Computed properties of AlGa3TeS2Se (Cm)

This crystal was built from InGa3Te3Se (P3m1; itself made from GaTe by substitution) by replacing In by Al, then replacing 66.7% of the Te by S in an ordered pattern.

The geometry is from rev-vdW-DF2 (VASP, 450 eV cutoff) under symmetry constraints. Single-point runs followed with G0W0@PBEsol (VASP).

Computing times, on virtual CPUs of a shared Intel Xeon server
Method | k-points | One run
rev-vdW-DF2 (VASP) | 6×6×6 | 3.3 min on 16 CPUs
r2SCAN+D3(BJ) (VASP) | 6×6×6 | 7.5 min on 8 CPUs
v2-sregTM (VASP) | 6×6×6 | 4.7 min on 8 CPUs
HSE06+D3(BJ) (VASP) | 4×4×4 | 1.7 h on 16 CPUs
G0W0@PBEsol (VASP) | 3×3×3 | 21 min on 16 CPUs
One run is the wall time to compute the 16-atom cell from scratch, at fixed geometry with those k-points, plus any analysis of its bands, orbitals and charges, which differs between methods.

The G0W0@PBEsol gap is rough, as its basis and k-mesh aren't fully converged. Spin-orbit coupling is left out of the properties listed below, though the crystal holds Te. The formation energy's elemental references include the S8 molecule.

The crystal is monoclinic (Cm). Its primitive cell in extended XYZ format, in Å:
16
Lattice="3.7851 -0.003 0.0006 0.0052 6.4851 0.1701 1.8929 3.6511 16.2719" pbc="T T T"
Ga 1.895 5.502 13.366
Ga 3.79 8.663 13.453
Ga 3.79 6.784 3.084
Ga 1.895 3.647 2.999
Ga 1.895 5.531 10.912
Ga 3.79 8.774 11.003
Se 1.896 5.658 6.711
Se 3.786 2.414 6.609
Al 3.79 6.754 5.582
Al 1.894 3.525 5.488
S 1.897 5.783 2.029
S 1.894 3.393 9.835
S 3.789 6.634 9.92
S 3.788 6.517 14.382
Te 3.787 2.562 1.517
Te 1.898 9.734 14.933

At 0 K, the machine-learned potential PET-OMAD-S+D3(BJ) finds no imaginary vibration in a supercell of 64 atoms. Its rev-vdW-DF2 energy of mixing from AlGa3Te3Se and AlGa3S3Se in the P3m1 structure is +16 meV/atom.

Band gap (eV): rev-vdW-DF2 gives 0.96, G0W0@PBEsol gives 1.61
Formation energy (eV/atom): rev-vdW-DF2 gives −0.611
Volume per atom (Å³): rev-vdW-DF2 gives 24.82

In rev-vdW-DF2 the gap is direct in this ordered cell. The machine-learned potential PET-OMAD-S+D3(BJ) disagrees on the volume per atom, giving 22.96 Å³.